Crystal record: Sc3CuAl2 (P4/mmm)

The starting structure is a calculated one from the Alexandria database (agm003437199).

How was it computed?
The geometry is from r2SCAN (our DFT code, 500 eV cutoff) under symmetry constraints. Single-point runs followed with the hybrid HSE06 (our DFT code). Values from PBEsol (our DFT code) and the machine-learned potential SevenNet-0 follow a separate relaxation.

Computing times, on virtual CPUs of a shared Intel Xeon server
Method | k-points | One run
r2SCAN (our DFT code) | 11×11×3 | 76 s on 1 CPU
r2SCAN (GPAW) | 11×11×3 | not given
PBEsol (our DFT code) | 11×11×3 | 38 s on 1 CPU
r2SCAN (our DFT code, second run) | 11×11×3 | 40 s on 1 CPU
HSE06 (our DFT code) | 10×10×3 | 76 s on 4 CPUs
HISS (our DFT code) | 10×10×3 | 70 s on 4 CPUs
SevenNet-0 | n/a | under 1 s on 1 CPU
One run is the wall time to compute the 6-atom cell from scratch, at fixed geometry with those k-points, plus any analysis of its bands, orbitals and charges, which differs between methods.

HSE06 tends to make a metal's bands too wide and its moments too large, so a GGA is often nearer to measurement. The density of states is a broadened average over interpolated bands, and can be 20% or more from the value at the Fermi level itself.

Where are the atoms?
The crystal is tetragonal, P4/mmm (No. 123), with a = 3.231 Å, c = 10.679 Å. Its sites are Al 2h (1/2, 1/2, 0.1754); Sc 1a (0, 0, 0), 2g (0, 0, 0.3494); Cu 1d (1/2, 1/2, 1/2).

What does the calculation predict?
Property | r2SCAN | HSE06 | PBEsol | SevenNet-0
Formation energy (eV/atom) | −0.429 | n/a | −0.403 | −0.430
Volume per atom (Å³) | 18.58 | n/a | 18.15 | 18.72
Bulk modulus (GPa) | n/a | n/a | 86 | 60
Density of states at E_F (states/eV per atom) | 0.60 | 0.46 | 0.69 | n/a
Highest phonon at Γ (cm⁻¹) | n/a | n/a | 291 | 232

It has no band gap in r2SCAN, and the states at the Fermi level are mainly Sc d. It has none in HSE06 or HISS either.

What is known of its stability?
At 0 K, PBEsol finds no imaginary vibration at the zone centre, though SevenNet-0 finds it unstable, with imaginary vibration in a supercell of 24 atoms (down to 67i cm⁻¹).